Relaxed structures: Ga4NP2As

Films of Ga4NP2As with (010) faces were cut to different thicknesses. Each has the bulk's composition, and bare surfaces. Indices refer to the conventional cell of the ordered crystal (Cm). The in-plane lattice was held at the bulk's, and all atoms relaxed.

The (010) surface of Ga4NP2As (Cm), 3.7 Å film, relaxed in r2SCAN:
16
Lattice="6.4652 -0.0027 0 -2.2457 12.1066 0 0 0 14.8613" pbc="T T F"
As 0.89 5.157 5.787
P 3.107 1.919 6.216
P -1.351 8.458 6.291
Ga -1.049 6.2 6.79
Ga 1.204 3.037 6.922
N 2.945 11.223 7.337
Ga 4.419 3.335 7.441
Ga 2.423 6.061 7.377
Ga 3.297 9.388 7.42
Ga 3.546 0.008 7.484
N 4.068 5.17 7.524
Ga 0.081 9.09 7.939
Ga 0.073 0.147 8.071
P -0.228 2.405 8.57
P 1.985 7.973 8.645
As -0.233 11.21 9.074

The (010) surface of Ga4NP2As (Cm), 3.7 Å film, relaxed in PBEsol:
16
Lattice="6.4542 -0.0012 0 -2.2389 12.0752 0 0 0 14.8613" pbc="T T F"
As 0.889 5.137 5.782
P 3.096 1.917 6.208
P -1.354 8.434 6.263
Ga -1.038 6.188 6.808
Ga 1.202 3.032 6.95
N 2.947 11.198 7.315
Ga 4.415 3.324 7.442
Ga 2.42 6.05 7.376
Ga 3.296 9.362 7.419
Ga 3.54 0.012 7.485
N 4.067 5.16 7.546
Ga 0.083 9.07 7.912
Ga 0.082 0.151 8.054
P -0.235 2.397 8.598
P 1.977 7.954 8.653
As -0.23 11.174 9.079

The (010) surface of Ga4NP2As (Cm), 5.6 Å film, relaxed in r2SCAN:
24
Lattice="6.4652 -0.0027 0 -2.2457 12.1066 0 0 0 16.7224" pbc="T T F"
P 3.46 2.347 6.221
As 1.004 5.341 6.169
P -1.327 8.274 6.211
Ga 1.322 3.047 6.719
Ga 3.67 0.099 6.779
Ga 3.202 9.4 6.797
N 3.024 11.258 6.758
Ga 5.23 6.044 6.907
P -0.103 2.184 8.361
Ga 4.229 3.214 8.361
N 4.146 5.235 8.361
Ga 2.189 5.843 8.361
P 1.916 8.199 8.361
Ga -0.356 8.81 8.361
As -0.206 11.238 8.361
Ga 3.937 11.929 8.361
Ga 5.23 6.044 9.815
Ga 3.67 0.099 9.944
Ga 3.202 9.4 9.925
Ga 1.322 3.047 10.003
N 3.024 11.258 9.965
P 3.46 2.347 10.502
P -1.327 8.274 10.511
As 1.004 5.341 10.553

The (010) surface of Ga4NP2As (Cm), 5.6 Å film, relaxed in PBEsol:
24
Lattice="6.4542 -0.0012 0 -2.2389 12.0752 0 0 0 16.7224" pbc="T T F"
P 3.465 2.354 6.216
As 1.008 5.344 6.163
P -1.318 8.251 6.201
Ga 1.325 3.047 6.733
N 3.03 11.234 6.742
Ga 3.665 0.107 6.789
Ga 3.199 9.373 6.805
Ga 5.222 6.027 6.915
P -0.112 2.178 8.361
Ga 4.208 3.205 8.361
N 4.132 5.219 8.361
Ga 2.181 5.813 8.361
P 1.908 8.168 8.361
Ga -0.372 8.761 8.361
As -0.205 11.197 8.361
Ga 3.926 11.894 8.361
Ga 5.222 6.027 9.807
Ga 3.665 0.107 9.933
Ga 3.199 9.373 9.917
Ga 1.325 3.047 9.989
N 3.03 11.234 9.98
P 3.465 2.354 10.506
P -1.318 8.251 10.521
As 1.008 5.344 10.559

The (010) surface of Ga4NP2As (Cm), 7.4 Å film, relaxed in r2SCAN:
32
Lattice="6.4652 -0.0027 0 -2.2457 12.1066 0 0 0 18.5834" pbc="T T F"
P 3.398 2.343 6.149
As 1.011 5.323 6.164
P -1.273 8.275 6.156
Ga 1.3 3.031 6.811
Ga 3.672 0.149 6.867
Ga 3.325 9.431 6.907
N 3.012 11.271 6.938
Ga 5.306 6.093 7.01
Ga 4.194 3.247 8.218
Ga 2.282 5.901 8.226
Ga -0.176 8.887 8.16
P -0.162 2.198 8.41
N 4.176 5.249 8.35
P 2.055 8.258 8.424
As -0.18 11.28 8.364
Ga 3.921 11.95 8.47
Ga 5.044 5.897 10.113
P 3.178 2.205 10.16
As 0.943 5.226 10.219
P -1.285 8.251 10.173
N 3.054 11.302 10.233
Ga 0.947 2.833 10.423
Ga 3.071 9.301 10.365
Ga 1.159 11.955 10.357
Ga 6.429 0.04 11.573
N 4.135 5.217 11.646
Ga 4.448 3.377 11.677
Ga 2.549 6.202 11.716
Ga 0.177 9.084 11.772
P -0.151 2.221 12.428
P 2.276 8.396 12.434
As -0.111 11.376 12.419

The (010) surface of Ga4NP2As (Cm), 7.4 Å film, relaxed in PBEsol:
32
Lattice="6.4542 -0.0012 0 -2.2389 12.0752 0 0 0 18.5834" pbc="T T F"
P 3.4 2.353 6.146
P -1.268 8.246 6.136
As 1.017 5.322 6.166
Ga 1.305 3.03 6.841
Ga 3.668 0.161 6.877
Ga 3.327 9.402 6.916
N 3.016 11.246 6.923
Ga 5.303 6.083 7.028
Ga -0.178 8.85 8.146
Ga 4.18 3.242 8.223
Ga 2.278 5.878 8.236
P -0.169 2.192 8.426
N 4.168 5.236 8.36
P 2.051 8.23 8.432
As -0.181 11.246 8.362
Ga 3.91 11.916 8.471
Ga 5.029 5.879 10.112
P 3.171 2.192 10.151
As 0.938 5.209 10.221
P -1.288 8.229 10.158
N 3.049 11.273 10.224
Ga 1.158 11.916 10.348
Ga 0.941 2.812 10.437
Ga 3.06 9.28 10.36
Ga 6.423 0.045 11.555
Ga 4.446 3.364 11.667
N 4.136 5.208 11.661
Ga 2.548 6.199 11.706
Ga 0.185 9.068 11.742
P -0.148 2.209 12.447
P 2.28 8.391 12.437
As -0.102 11.36 12.417

The (010) surface of Ga4NP2As (Cm), 9.3 Å film, relaxed in r2SCAN:
40
Lattice="6.4652 -0.0027 0 -2.2457 12.1066 0 0 0 20.4444" pbc="T T F"
P 3.466 2.384 6.181
As 1.006 5.345 6.174
P -1.273 8.266 6.194
Ga 1.345 3.053 6.761
Ga 3.726 0.175 6.85
Ga 3.324 9.454 6.872
N 3.054 11.294 6.947
Ga 5.313 6.101 7.092
Ga -0.213 8.874 8.229
P -0.115 2.187 8.329
Ga 4.251 3.261 8.275
Ga 2.271 5.915 8.252
P 2.022 8.261 8.334
As -0.167 11.286 8.31
N 4.176 5.257 8.462
Ga 3.949 11.95 8.52
P 3.308 2.281 10.222
Ga 1.059 2.879 10.222
As 0.966 5.27 10.222
Ga 4.971 5.877 10.222
P -1.337 8.246 10.222
Ga 3.011 9.297 10.222
N 3.074 11.298 10.222
Ga 1.211 11.993 10.222
Ga 3.949 11.95 11.925
N 4.176 5.257 11.983
P -0.115 2.187 12.116
P 2.022 8.261 12.111
As -0.167 11.286 12.134
Ga 4.251 3.261 12.169
Ga 2.271 5.915 12.193
Ga -0.213 8.874 12.215
Ga 5.313 6.101 13.352
N 3.054 11.294 13.497
Ga 3.726 0.175 13.594
Ga 3.324 9.454 13.572
Ga 1.345 3.053 13.684
P 3.466 2.384 14.263
As 1.006 5.345 14.27
P -1.273 8.266 14.25

The (010) surface of Ga4NP2As (Cm), 9.3 Å film, relaxed in PBEsol:
40
Lattice="6.4542 -0.0012 0 -2.2389 12.0752 0 0 0 20.4444" pbc="T T F"
P 3.469 2.393 6.179
As 1.008 5.346 6.173
P -1.261 8.24 6.187
Ga 1.349 3.052 6.782
Ga 3.726 0.187 6.866
Ga 3.33 9.429 6.884
N 3.064 11.273 6.937
Ga 5.31 6.09 7.114
Ga -0.214 8.837 8.231
P -0.125 2.18 8.332
Ga 4.234 3.254 8.28
Ga 2.266 5.892 8.255
P 2.022 8.234 8.339
As -0.167 11.252 8.311
N 4.164 5.242 8.469
Ga 3.941 11.917 8.526
P 3.301 2.269 10.222
Ga 1.054 2.869 10.222
As 0.956 5.263 10.222
Ga 4.953 5.861 10.222
P -1.337 8.223 10.222
Ga 3.005 9.275 10.222
N 3.071 11.268 10.222
Ga 1.211 11.958 10.222
Ga 3.941 11.917 11.918
N 4.164 5.242 11.975
P -0.125 2.18 12.112
P 2.022 8.234 12.106
As -0.167 11.252 12.133
Ga 4.234 3.254 12.164
Ga 2.266 5.892 12.19
Ga -0.214 8.837 12.214
Ga 5.31 6.09 13.33
N 3.064 11.273 13.507
Ga 3.726 0.187 13.579
Ga 3.33 9.429 13.561
Ga 1.349 3.052 13.662
P 3.469 2.393 14.265
As 1.008 5.346 14.272
P -1.261 8.24 14.258
